Relaxed structures from a DFT study of Si on Al's site in AlP (F-43m)

They can include metastable forms, forms that only their symmetry keeps from distorting, and reference structures, such as a clean host or a free molecule. Many lattices were held, and may come from another functional.

A supercell with the defect (31 Al, 32 P and 1 Si atoms, charge +1), relaxed in r2SCAN:
64
Lattice="0 10.945 0 -10.945 0 0 0 0 10.945" pbc="T T T"
Al -5.472 0 0
Si 0 0 0
Al -2.735 2.736 0.026
Al -5.472 5.473 -0.001
Al 0 5.473 0
Al -8.209 8.21 0.026
P -9.624 1.321 1.322
P -1.322 9.623 1.322
P -4.111 1.368 1.369
P -6.852 4.093 1.367
P -1.369 4.11 1.369
P -9.577 6.834 1.369
P -4.094 6.851 1.367
P -6.835 9.576 1.369
Al -2.735 0.027 2.735
Al -5.475 2.74 2.739
Al -0.026 2.736 2.735
Al -8.205 5.47 2.739
Al -2.739 5.476 2.739
Al -10.918 8.21 2.735
Al -5.469 8.206 2.739
Al -8.209 10.919 2.735
P -6.852 1.366 4.094
P -1.369 1.368 4.111
P -9.579 4.093 4.094
P -4.105 4.104 4.105
P -6.841 6.84 4.105
P -1.367 6.851 4.094
P -9.577 9.576 4.111
P -4.094 9.578 4.094
Al -5.472 0 5.472
Al 0 0.001 5.472
Al -8.205 2.74 5.469
Al -2.739 2.74 5.475
Al -5.472 5.473 5.472
Al 0 5.473 5.472
Al -8.205 8.206 5.475
Al -2.739 8.206 5.469
P -9.577 1.368 6.835
P -6.841 4.104 6.841
P -4.105 6.84 6.841
P -1.369 9.576 6.835
P -4.094 1.366 6.852
P -1.367 4.093 6.852
P -9.579 6.851 6.852
P -6.852 9.578 6.852
Al -8.209 0.027 8.209
Al -10.918 2.736 8.209
Al -5.469 2.74 8.205
Al -8.205 5.476 8.205
Al -2.739 5.47 8.205
Al -5.475 8.206 8.205
Al -0.026 8.21 8.209
Al -2.735 10.919 8.209
P -1.322 1.321 9.624
P -6.835 1.368 9.577
P -9.577 4.11 9.577
P -4.094 4.093 9.579
P -1.369 6.834 9.577
P -6.852 6.851 9.579
P -9.624 9.623 9.624
P -4.111 9.576 9.577
Al -8.209 2.736 10.918
Al -2.735 8.21 10.918

A supercell with the defect (107 Al, 108 P and 1 Si atoms, charge +1), relaxed in r2SCAN:
216
Lattice="0 16.4175 0 -16.4175 0 0 0 0 16.4175" pbc="T T T"
Al -10.933 0 0
Al -5.484 0 0
Si 0 0 0
Al -8.209 2.738 0
Al -2.735 2.735 0.029
Al -10.952 5.466 -0.002
Al -5.466 5.466 0.001
Al 0 5.484 0
Al -13.68 8.209 0
Al -8.209 8.209 0
Al -2.738 8.209 0
Al 0 10.933 0
Al -10.952 10.952 0.001
Al -5.466 10.952 -0.001
Al -13.683 13.683 0.029
Al -8.209 13.68 0
P -15.098 1.32 1.319
P -1.32 15.098 1.32
P -9.575 1.369 1.369
P -4.113 1.368 1.368
P -12.33 4.087 1.367
P -6.84 4.104 1.367
P -1.368 4.113 1.368
P -15.049 6.842 1.369
P -9.582 6.836 1.366
P -4.104 6.84 1.367
P -12.313 9.577 1.367
P -6.836 9.581 1.366
P -1.369 9.575 1.369
P -15.05 12.305 1.368
P -9.577 12.313 1.367
P -4.088 12.33 1.368
P -12.305 15.05 1.368
P -6.843 15.049 1.369
Al -8.209 0 2.738
Al -2.735 0.029 2.735
Al -10.945 2.734 2.734
Al -5.48 2.742 2.742
Al -0.029 2.735 2.735
Al -13.683 5.472 2.734
Al -8.21 5.473 2.736
Al -2.742 5.48 2.742
Al -10.944 8.208 2.736
Al -5.473 8.21 2.736
Al 0 8.209 2.738
Al -13.675 10.938 2.742
Al -8.208 10.944 2.736
Al -2.734 10.945 2.734
Al -16.389 13.682 2.735
Al -10.938 13.675 2.742
Al -5.473 13.683 2.734
Al -13.683 16.389 2.735
P -12.331 1.367 4.087
P -6.841 1.367 4.104
P -1.368 1.368 4.113
P -15.051 4.087 4.087
P -9.58 4.102 4.102
P -4.105 4.105 4.105
P -12.315 6.838 4.102
P -6.841 6.841 4.103
P -1.367 6.84 4.104
P -15.051 9.577 4.104
P -9.577 9.576 4.103
P -4.102 9.579 4.102
P -12.312 12.312 4.105
P -6.838 12.315 4.102
P -1.368 12.33 4.088
P -15.05 15.049 4.113
P -4.088 15.05 4.088
P -9.577 15.05 4.104
Al -10.952 -0.001 5.466
Al -5.466 0.001 5.466
Al 0 0 5.484
Al -13.683 2.734 5.472
Al -8.21 2.736 5.473
Al -2.742 2.742 5.479
Al -10.945 5.472 5.472
Al -5.475 5.475 5.475
Al -0.001 5.466 5.466
Al -13.681 8.207 5.473
Al -8.209 8.209 5.473
Al -2.736 8.21 5.473
Al -10.943 10.943 5.475
Al -5.472 10.945 5.472
Al 0.001 10.952 5.466
Al -13.675 13.675 5.479
Al -8.208 13.681 5.473
Al -2.734 13.683 5.473
P -15.049 1.369 6.842
P -9.582 1.366 6.836
P -4.104 1.367 6.841
P -12.315 4.102 6.838
P -6.841 4.103 6.841
P -1.367 4.104 6.84
P -15.052 6.836 6.836
P -9.578 6.84 6.84
P -4.103 6.841 6.841
P -12.314 9.576 6.841
P -6.84 9.577 6.84
P -1.366 9.581 6.836
P -15.051 12.313 6.841
P -9.577 12.314 6.841
P -4.102 12.315 6.838
P -1.369 15.049 6.843
P -12.313 15.05 6.84
P -6.836 15.051 6.836
Al -13.68 0 8.209
Al -8.209 0 8.209
Al -2.738 0 8.209
Al -10.944 2.736 8.207
Al -5.473 2.736 8.21
Al 0 2.738 8.209
Al -13.681 5.473 8.207
Al -8.209 5.473 8.209
Al -2.736 5.473 8.21
Al -10.944 8.209 8.209
Al -5.473 8.209 8.209
Al 0 8.209 8.209
Al -13.681 10.944 8.21
Al -8.209 10.945 8.209
Al -2.736 10.944 8.208
Al -10.944 13.682 8.21
Al -5.473 13.681 8.208
Al 0 13.68 8.209
P -12.313 1.367 9.577
P -6.836 1.366 9.582
P -1.369 1.369 9.575
P -15.05 4.104 9.577
P -9.576 4.103 9.576
P -4.102 4.102 9.58
P -12.314 6.841 9.576
P -6.84 6.84 9.578
P -1.366 6.836 9.582
P -15.052 9.582 9.582
P -9.578 9.577 9.578
P -4.103 9.576 9.577
P -12.315 12.315 9.58
P -6.841 12.314 9.577
P -1.367 12.313 9.577
P -15.049 15.049 9.575
P -9.582 15.051 9.582
P -4.104 15.05 9.577
Al 0 0 10.933
Al -13.675 2.743 10.937
Al -8.207 2.736 10.944
Al -2.734 2.734 10.945
Al -10.942 5.475 10.942
Al -5.472 5.472 10.945
Al -13.681 8.21 10.944
Al -8.209 8.209 10.944
Al -2.736 8.208 10.944
Al -10.945 10.945 10.945
Al -5.475 10.943 10.943
Al -13.683 13.684 10.945
Al -8.21 13.682 10.944
Al -2.742 13.675 10.938
Al -10.952 0.002 10.952
Al -5.466 -0.001 10.952
Al 0.002 5.466 10.952
Al -0.001 10.952 10.952
P -15.049 1.368 12.304
P -9.577 1.367 12.313
P -4.087 1.367 12.331
P -12.312 4.106 12.312
P -6.838 4.102 12.315
P -1.367 4.087 12.33
P -15.05 6.841 12.313
P -9.576 6.841 12.314
P -4.102 6.838 12.315
P -12.315 9.58 12.315
P -6.841 9.576 12.314
P -1.367 9.577 12.313
P -15.051 12.33 12.331
P -9.58 12.315 12.315
P -4.105 12.312 12.312
P -1.368 15.049 12.305
P -12.33 15.05 12.33
P -6.84 15.05 12.313
Al -13.682 0.029 13.682
Al -8.209 0 13.68
Al -16.388 2.735 13.682
Al -10.938 2.743 13.675
Al -5.472 2.734 13.683
Al -13.675 5.48 13.675
Al -8.207 5.473 13.681
Al -2.734 5.472 13.683
Al -10.944 8.21 13.681
Al -5.473 8.207 13.681
Al 0 8.209 13.68
Al -13.683 10.945 13.683
Al -8.21 10.944 13.681
Al -2.742 10.938 13.675
Al -10.945 13.684 13.683
Al -5.479 13.675 13.675
Al -0.029 13.683 13.683
Al -2.735 16.388 13.683
P -12.304 1.368 15.049
P -6.842 1.369 15.049
P -15.049 4.113 15.049
P -1.369 6.842 15.049
P -15.049 9.575 15.049
P -1.368 12.305 15.05
P -9.575 15.049 15.049
P -4.113 15.049 15.05
P -1.319 1.32 15.098
P -9.577 4.104 15.05
P -4.087 4.087 15.051
P -12.313 6.841 15.05
P -6.836 6.836 15.052
P -9.582 9.582 15.052
P -4.104 9.577 15.051
P -12.331 12.33 15.051
P -6.841 12.313 15.051
P -15.098 15.098 15.098
Al -13.682 2.735 16.388
Al -2.735 13.682 16.389

A supercell with the defect (31 Al, 32 P and 1 Si atoms, charge +1), relaxed in HSE06 with r2SCAN's correction to the forces for the k-mesh:
64
Lattice="0 10.9393 0 -10.9393 0 0 0 0 10.9393" pbc="T T T"
Al -5.469 0.001 0
Si 0.001 0.001 -0.001
Al -2.733 2.734 0.026
Al -5.469 5.47 0
Al 0 5.47 0
Al -8.205 8.206 0.026
P -9.621 1.318 1.32
P -1.319 9.62 1.319
P -4.109 1.367 1.368
P -6.849 4.09 1.366
P -1.368 4.108 1.368
P -9.572 6.83 1.368
P -4.091 6.848 1.366
P -6.831 9.571 1.368
Al -2.733 0.027 2.733
Al -5.473 2.739 2.738
Al -0.026 2.734 2.733
Al -8.201 5.467 2.738
Al -2.738 5.474 2.738
Al -10.912 8.206 2.733
Al -5.466 8.202 2.738
Al -8.205 10.913 2.733
P -6.849 1.365 4.092
P -1.368 1.367 4.109
P -9.574 4.09 4.092
P -4.103 4.102 4.103
P -6.837 6.836 4.103
P -1.366 6.848 4.091
P -9.572 9.571 4.109
P -4.091 9.574 4.091
Al -5.469 0 5.469
Al 0 0.001 5.469
Al -8.201 2.738 5.466
Al -2.738 2.739 5.473
Al -5.469 5.47 5.469
Al 0 5.47 5.469
Al -8.201 8.202 5.473
Al -2.738 8.202 5.466
P -9.572 1.367 6.831
P -4.092 1.365 6.849
P -6.837 4.102 6.837
P -1.366 4.09 6.849
P -9.574 6.848 6.849
P -4.103 6.836 6.837
P -6.849 9.573 6.849
P -1.368 9.571 6.831
Al -8.205 0.027 8.205
Al -10.912 2.734 8.205
Al -5.466 2.738 8.201
Al -8.201 5.473 8.201
Al -2.738 5.467 8.201
Al -5.473 8.202 8.201
Al -0.026 8.206 8.205
Al -2.733 10.913 8.205
P -1.32 1.318 9.621
P -6.831 1.367 9.572
P -9.572 4.108 9.572
P -4.092 4.09 9.574
P -6.849 6.848 9.574
P -1.368 6.83 9.572
P -9.621 9.62 9.621
P -4.109 9.571 9.572
Al -8.205 2.734 10.912
Al -2.733 8.206 10.912

A supercell with the defect (31 Al, 32 P and 1 Si atoms, charge +1), relaxed in PBEsol with r2SCAN's correction to the forces for the k-mesh:
64
Lattice="0 10.9427 0 -10.9427 0 0 0 0 10.9427" pbc="T T T"
Al -5.471 0.001 -0.001
Si 0 0 0
Al -2.733 2.734 0.026
Al -5.471 5.472 -0.001
Al 0.001 5.472 -0.001
Al -8.209 8.209 0.026
P -9.622 1.321 1.321
P -1.321 9.621 1.321
P -4.111 1.368 1.369
P -6.851 4.092 1.366
P -1.369 4.11 1.369
P -9.575 6.832 1.369
P -4.093 6.85 1.367
P -6.832 9.574 1.369
Al -2.733 0.027 2.734
Al -5.474 2.739 2.739
Al -0.026 2.734 2.733
Al -8.203 5.469 2.739
Al -2.739 5.475 2.739
Al -10.916 8.209 2.734
Al -5.468 8.204 2.739
Al -8.208 10.917 2.733
P -6.851 1.365 4.092
P -1.369 1.368 4.111
P -9.577 4.092 4.092
P -4.105 4.103 4.105
P -6.839 6.838 4.105
P -1.367 6.85 4.093
P -9.575 9.574 4.111
P -4.093 9.576 4.093
Al -5.471 0.001 5.471
Al 0.001 0.001 5.471
Al -8.203 2.74 5.467
Al -2.739 2.739 5.474
Al -5.471 5.472 5.471
Al 0.001 5.472 5.471
Al -8.203 8.204 5.474
Al -2.739 8.204 5.468
P -9.575 1.368 6.832
P -6.839 4.104 6.839
P -4.105 6.838 6.839
P -1.369 9.574 6.832
P -4.092 1.365 6.851
P -1.366 4.092 6.851
P -9.577 6.85 6.851
P -6.851 9.576 6.851
Al -8.208 0.027 8.208
Al -10.916 2.734 8.208
Al -5.467 2.74 8.203
Al -8.203 5.475 8.203
Al -2.739 5.469 8.203
Al -5.474 8.204 8.203
Al -0.026 8.209 8.208
Al -2.733 10.917 8.208
P -1.321 1.321 9.622
P -6.832 1.368 9.575
P -9.575 4.11 9.575
P -4.092 4.092 9.577
P -1.369 6.832 9.575
P -6.851 6.85 9.577
P -9.622 9.621 9.622
P -4.111 9.574 9.575
Al -8.208 2.734 10.916
Al -2.734 8.209 10.916
